Relaxed structures: TaMoS4

In TaMoS4, one S atom in 16 (next to 3 Mo) was replaced by N, P or Br. All runs used one cell of 24 atoms, in which the atoms and the lattice relaxed.

N substituting for S (next to 3 Mo) in TaMoS4 (P-6m2), 1 in 16, relaxed in PBE+D3(BJ) (VASP):
{"group": "P3m1", "cell": {"a": 6.429, "c": 12.001}, "sites": [["Mo", "1b", "1/3", "2/3", 0.4947], ["Mo", "3d", 0.3166, 0.1583, 0.496], ["N", "1a", 0, 0, 0.4154], ["S", "1a", 0, 0, 0.6369], ["S", "1b", "1/3", "2/3", 0.1326], ["S", "1b", "1/3", "2/3", 0.8665], ["S", "3d", 0.3331, 0.1666, 0.1327], ["S", "3d", 0.3335, 0.1668, 0.8666], ["S", "3d", 0.5006, 0.0012, 0.3681], ["S", "3d", 0.5008, 0.0015, 0.6221], ["Ta", "1a", 0, 0, 0.9994], ["Ta", "3d", 0.5002, 0.0004, 0.9995]]}

Br substituting for S (next to 3 Mo) in TaMoS4 (P-6m2), 1 in 16, relaxed in PBE+D3(BJ) (VASP):
{"group": "P3m1", "cell": {"a": 6.47, "c": 11.957}, "sites": [["Br", "1a", 0, 0, 0.3537], ["Mo", "1b", "1/3", "2/3", 0.5034], ["Mo", "3d", 0.3388, 0.1694, 0.5019], ["S", "1a", 0, 0, 0.6271], ["S", "1b", "1/3", "2/3", 0.1336], ["S", "1b", "1/3", "2/3", 0.8654], ["S", "3d", 0.0007, 0.5003, 0.3738], ["S", "3d", 0.334, 0.167, 0.8672], ["S", "3d", 0.3347, 0.1673, 0.1316], ["S", "3d", 0.5015, 0.003, 0.6321], ["Ta", "1a", 0, 0, 0.9991], ["Ta", "3d", 0.0033, 0.5016, 0.9993]]}
